Crystal record: EuNi3Ge2 (P6/mmm)

The starting structure is that of NdRh3Si2 (Imma), with Nd replaced by Eu, Si replaced by Ge, and Rh replaced by Ni.

Method
VASP relaxed the atoms and the lattice in PBE+U, with PBE PAW potentials (Ni_pv, Ge_d, Eu), a 520 eV cutoff, Gaussian smearing of 0.1 eV, U = 6 eV on Eu f and 6×6×6 k-points along the computed cell's own vectors. The spins are collinear and spin–orbit coupling is left out, so no moment has an orbital part. An atom's moment is the part within a sphere round it, so the atoms' moments needn't add up to the cell's. In a test, a search of spin orders like the one below ended with antiparallel spins for three in four known antiferromagnets, and with parallel ones for seven in eight ferromagnets.

Computing times, on virtual CPUs of a shared Intel Xeon server
Method | k-points | Work | Runs | Total CPU time
PBE+U (VASP) | 6×6×6 | 1 cell of 12 atoms, relaxed | 6 | 23 h
A total includes any relaxation, mostly from another method's geometry, and further runs for band edges, spin states, other properties or references, whose cells and meshes can differ.

The PBE+U formation energy is against the pure elements, each relaxed by the same method, and has no fitted corrections. In a test on known compounds, such values lay typically 0.05 eV per atom from measured enthalpies, and over 0.18 in one case of ten. It doesn't show whether the crystal is stable against other compounds.

Structure
The crystal is hexagonal, P6/mmm (No. 191), with a = 5.453 Å, c = 3.700 Å. These and the sites are of the conventional cell, and the computed one has 12 atoms.

Element | Site | Position | Spin moment in PBE+U (μB)
Ni | 3g | 0, 1/2, 1/2 | 0.01
Ge | 2c | 1/3, 2/3, 0 | 0.01
Eu | 1a | 0, 0, 0 | 6.74

Results
Property | Method and value
Net spin moment of the 12-atom cell | PBE+U gives 14.70 μB
Formation energy | PBE+U gives −0.400 eV/atom
Volume | PBE+U gives 15.88 Å³ per atom

In PBE+U the state given has parallel spins, and no gap or one of under 0.1 eV. Its spins started with sizes of 1.5 μB on Ni and 7 μB on Eu. The crystal was first relaxed from a start with the spin of Eu opposed to those of the 3d metals, and two other patterns of signs were then tried at that geometry. The first state is the one given. The nearest other had antiparallel spins that cancel, and lay 24 meV per atom of Eu above it. An order that wasn't tried may lie lower. The relaxation kept the symmetry of the atoms and their starting spins. Any distortions of under 0.02 Å were then averaged out. The crystal started in the space group Imma and ended in P6/mmm.